Relaxed structures: In7P2As2Sb3

In In7P2As2Sb3, one Sb atom in 6 (site 1 of 2) was replaced by S or Bi. All runs used one cell of 28 atoms, in which the atoms and the lattice relaxed.

In7P2As2Sb3 (I-4m2), relaxed in vdW-DF2 (VASP):
{"group": "I-4m2", "cell": {"a": 4.596, "c": 45.591}, "sites": [["As", "4e", 0, 0, 0.0738], ["In", "2d", 0, 0.5, 0.75], ["In", "4f", 0, 0.5, 0.0392], ["In", "4f", 0, 0.5, 0.1866], ["In", "4f", 0, 0.5, 0.6085], ["P", "4e", 0, 0, 0.2185], ["Sb", "2b", 0, 0, 0.5], ["Sb", "4e", 0, 0, 0.3524]]}

In7P2As2Sb3 (I-4m2), relaxed in r2SCAN+SOC (our DFT code):
{"group": "I-4m2", "cell": {"a": 4.413, "c": 43.717}, "sites": [["As", "4e", 0, 0, 0.4264], ["In", "2c", 0, 0.5, 0.25], ["In", "4f", 0, 0.5, 0.108], ["In", "4f", 0, 0.5, 0.5393], ["In", "4f", 0, 0.5, 0.6864], ["P", "4e", 0, 0, 0.2817], ["Sb", "2a", 0, 0, 0], ["Sb", "4e", 0, 0, 0.1472]]}

In7P2As2Sb3 (I-4m2), relaxed in HSE06 (our DFT code):
{"group": "I-4m2", "cell": {"a": 4.409, "c": 43.611}, "sites": [["As", "4e", 0, 0, 0.0736], ["In", "2d", 0, 0.5, 0.75], ["In", "4f", 0, 0.5, 0.0391], ["In", "4f", 0, 0.5, 0.1862], ["In", "4f", 0, 0.5, 0.608], ["P", "4e", 0, 0, 0.2182], ["Sb", "2b", 0, 0, 0.5], ["Sb", "4e", 0, 0, 0.3529]]}

In7P2As2Sb3 (I-4m2), relaxed in HISS+SOC (our DFT code):
{"group": "I-4m2", "cell": {"a": 4.376, "c": 43.378}, "sites": [["As", "4e", 0, 0, 0.0736], ["In", "2d", 0, 0.5, 0.75], ["In", "4f", 0, 0.5, 0.0392], ["In", "4f", 0, 0.5, 0.1862], ["In", "4f", 0, 0.5, 0.608], ["P", "4e", 0, 0, 0.2182], ["Sb", "2b", 0, 0, 0.5], ["Sb", "4e", 0, 0, 0.3529]]}

S substituting for Sb (site 1 of 2) in In7P2As2Sb3 (I-4m2), 1 in 6, relaxed in r2SCAN (our DFT code):
{"group": "C222", "cell": {"a": 6.21, "b": 43.669, "c": 6.211}, "sites": [["As", "4g", 0, 0.0717, 0], ["As", "4h", 0, 0.4282, 0.5], ["In", "4k", 0.25, 0.25, 0.2504], ["In", "8l", 0.2399, 0.4624, 0.7599], ["In", "8l", 0.2468, 0.1068, 0.253], ["In", "8l", 0.2483, 0.3142, 0.7518], ["P", "4g", 0, 0.2179, 0], ["P", "4h", 0, 0.2821, 0.5], ["S", "2b", 0, 0.5, 0], ["Sb", "2d", 0, 0, 0.5], ["Sb", "4g", 0, 0.3544, 0], ["Sb", "4h", 0, 0.1466, 0.5]]}

S substituting for Sb (site 1 of 2) in In7P2As2Sb3 (I-4m2), 1 in 6, relaxed in PBEsol (our DFT code):
{"group": "C222", "cell": {"a": 6.177, "b": 43.456, "c": 6.179}, "sites": [["As", "4g", 0, 0.0718, 0], ["As", "4h", 0, 0.4282, 0.5], ["In", "4k", 0.25, 0.25, 0.2507], ["In", "8l", 0.2394, 0.4625, 0.7604], ["In", "8l", 0.2462, 0.1068, 0.2537], ["In", "8l", 0.2479, 0.3141, 0.7524], ["P", "4g", 0, 0.218, 0], ["P", "4h", 0, 0.2821, 0.5], ["S", "2b", 0, 0.5, 0], ["Sb", "2d", 0, 0, 0.5], ["Sb", "4g", 0, 0.3545, 0], ["Sb", "4h", 0, 0.1468, 0.5]]}

S substituting for Sb (site 1 of 2) in In7P2As2Sb3 (I-4m2), 1 in 6, relaxed in vdW-DF2 (VASP):
{"group": "C222", "cell": {"a": 6.464, "b": 45.519, "c": 6.466}, "sites": [["As", "4g", 0, 0.072, 0], ["As", "4h", 0, 0.428, 0.5], ["In", "4k", 0.25, 0.25, 0.2511], ["In", "8l", 0.2408, 0.4624, 0.7592], ["In", "8l", 0.2457, 0.1072, 0.2543], ["In", "8l", 0.2481, 0.3139, 0.7526], ["P", "4g", 0, 0.2181, 0], ["P", "4h", 0, 0.2821, 0.5], ["S", "2b", 0, 0.5, 0], ["Sb", "2d", 0, 0, 0.5], ["Sb", "4g", 0, 0.3543, 0], ["Sb", "4h", 0, 0.1471, 0.5]]}

S substituting for Sb (site 1 of 2) in In7P2As2Sb3 (I-4m2), 1 in 6, relaxed in r2SCAN+SOC (our DFT code):
{"group": "C222", "cell": {"a": 6.208, "b": 43.661, "c": 6.209}, "sites": [["As", "4g", 0, 0.0717, 0], ["As", "4h", 0, 0.4282, 0.5], ["In", "4k", 0.25, 0.25, 0.2504], ["In", "8l", 0.24, 0.4624, 0.7599], ["In", "8l", 0.2468, 0.1068, 0.253], ["In", "8l", 0.2483, 0.3141, 0.7518], ["P", "4g", 0, 0.2179, 0], ["P", "4h", 0, 0.2821, 0.5], ["S", "2b", 0, 0.5, 0], ["Sb", "2d", 0, 0, 0.5], ["Sb", "4g", 0, 0.3544, 0], ["Sb", "4h", 0, 0.1466, 0.5]]}

S substituting for Sb (site 1 of 2) in In7P2As2Sb3 (I-4m2), 1 in 6, relaxed in HSE06 (our DFT code):
{"group": "C222", "cell": {"a": 6.21, "b": 43.581, "c": 6.21}, "sites": [["As", "4g", 0, 0.0718, 0], ["As", "4h", 0, 0.4282, 0.5], ["In", "4k", 0.25, 0.25, 0.2508], ["In", "8l", 0.2403, 0.4624, 0.7597], ["In", "8l", 0.2467, 0.1068, 0.2534], ["In", "8l", 0.2485, 0.3142, 0.7519], ["P", "4g", 0, 0.218, 0], ["P", "4h", 0, 0.2822, 0.5], ["S", "2b", 0, 0.5, 0], ["Sb", "2d", 0, 0, 0.5], ["Sb", "4g", 0, 0.3544, 0], ["Sb", "4h", 0, 0.1467, 0.5]]}

Bi substituting for Sb (site 1 of 2) in In7P2As2Sb3 (I-4m2), 1 in 6, relaxed in r2SCAN (our DFT code):
{"group": "C222", "cell": {"a": 6.254, "b": 43.848, "c": 6.254}, "sites": [["As", "4g", 0, 0.0744, 0], ["As", "4h", 0, 0.4256, 0.5], ["Bi", "2b", 0, 0.5, 0], ["In", "4k", 0.25, 0.25, 0.2496], ["In", "8l", 0.2464, 0.0402, 0.7463], ["In", "8l", 0.2487, 0.3913, 0.2487], ["In", "8l", 0.2494, 0.1867, 0.7492], ["P", "4g", 0, 0.2184, 0], ["P", "4h", 0, 0.2815, 0.5], ["Sb", "2d", 0, 0, 0.5], ["Sb", "4g", 0, 0.3521, 0], ["Sb", "4h", 0, 0.1474, 0.5]]}

Bi substituting for Sb (site 1 of 2) in In7P2As2Sb3 (I-4m2), 1 in 6, relaxed in PBEsol (our DFT code):
{"group": "C222", "cell": {"a": 6.222, "b": 43.648, "c": 6.223}, "sites": [["As", "4g", 0, 0.0745, 0], ["As", "4h", 0, 0.4255, 0.5], ["Bi", "2b", 0, 0.5, 0], ["In", "4k", 0.25, 0.25, 0.2495], ["In", "8l", 0.2462, 0.0403, 0.7461], ["In", "8l", 0.2486, 0.3912, 0.2485], ["In", "8l", 0.2493, 0.1869, 0.749], ["P", "4g", 0, 0.2185, 0], ["P", "4h", 0, 0.2814, 0.5], ["Sb", "2d", 0, 0, 0.5], ["Sb", "4g", 0, 0.3519, 0], ["Sb", "4h", 0, 0.1475, 0.5]]}

Bi substituting for Sb (site 1 of 2) in In7P2As2Sb3 (I-4m2), 1 in 6, relaxed in vdW-DF2 (VASP):
{"group": "C222", "cell": {"a": 6.511, "b": 45.755, "c": 6.513}, "sites": [["As", "4g", 0, 0.0747, 0], ["As", "4h", 0, 0.4252, 0.5], ["Bi", "2b", 0, 0.5, 0], ["In", "4k", 0.25, 0.25, 0.2495], ["In", "8l", 0.2464, 0.0402, 0.7462], ["In", "8l", 0.2487, 0.3908, 0.2484], ["In", "8l", 0.2494, 0.187, 0.7491], ["P", "4g", 0, 0.2186, 0], ["P", "4h", 0, 0.2813, 0.5], ["Sb", "2d", 0, 0, 0.5], ["Sb", "4g", 0, 0.3516, 0], ["Sb", "4h", 0, 0.1479, 0.5]]}

Bi substituting for Sb (site 1 of 2) in In7P2As2Sb3 (I-4m2), 1 in 6, relaxed in r2SCAN+SOC (our DFT code):
{"group": "C222", "cell": {"a": 6.251, "b": 43.864, "c": 6.251}, "sites": [["As", "4g", 0, 0.0744, 0], ["As", "4h", 0, 0.4256, 0.5], ["Bi", "2b", 0, 0.5, 0], ["In", "4k", 0.25, 0.25, 0.2496], ["In", "8l", 0.2463, 0.0403, 0.7463], ["In", "8l", 0.2487, 0.3913, 0.2487], ["In", "8l", 0.2494, 0.1867, 0.7492], ["P", "4g", 0, 0.2184, 0], ["P", "4h", 0, 0.2815, 0.5], ["Sb", "2d", 0, 0, 0.5], ["Sb", "4g", 0, 0.3521, 0], ["Sb", "4h", 0, 0.1475, 0.5]]}

Bi substituting for Sb (site 1 of 2) in In7P2As2Sb3 (I-4m2), 1 in 6, relaxed in HSE06 (our DFT code):
{"group": "C222", "cell": {"a": 6.246, "b": 43.615, "c": 6.247}, "sites": [["As", "4g", 0, 0.0743, 0], ["As", "4h", 0, 0.4256, 0.5], ["Bi", "2b", 0, 0.5, 0], ["In", "4k", 0.25, 0.25, 0.2496], ["In", "8l", 0.2465, 0.0399, 0.7464], ["In", "8l", 0.2488, 0.3914, 0.2487], ["In", "8l", 0.2494, 0.1864, 0.7492], ["P", "4g", 0, 0.2184, 0], ["P", "4h", 0, 0.2816, 0.5], ["Sb", "2d", 0, 0, 0.5], ["Sb", "4g", 0, 0.3522, 0], ["Sb", "4h", 0, 0.1474, 0.5]]}

Bi substituting for Sb (site 1 of 2) in In7P2As2Sb3 (I-4m2), 1 in 6, relaxed in HISS+SOC (our DFT code):
{"group": "C222", "cell": {"a": 6.196, "b": 43.458, "c": 6.197}, "sites": [["As", "4g", 0, 0.0743, 0], ["As", "4h", 0, 0.4256, 0.5], ["Bi", "2b", 0, 0.5, 0], ["In", "4k", 0.25, 0.25, 0.2497], ["In", "8l", 0.2465, 0.0401, 0.7464], ["In", "8l", 0.2489, 0.3913, 0.2488], ["In", "8l", 0.2495, 0.1865, 0.7493], ["P", "4g", 0, 0.2184, 0], ["P", "4h", 0, 0.2816, 0.5], ["Sb", "2d", 0, 0, 0.5], ["Sb", "4g", 0, 0.3522, 0], ["Sb", "4h", 0, 0.1474, 0.5]]}
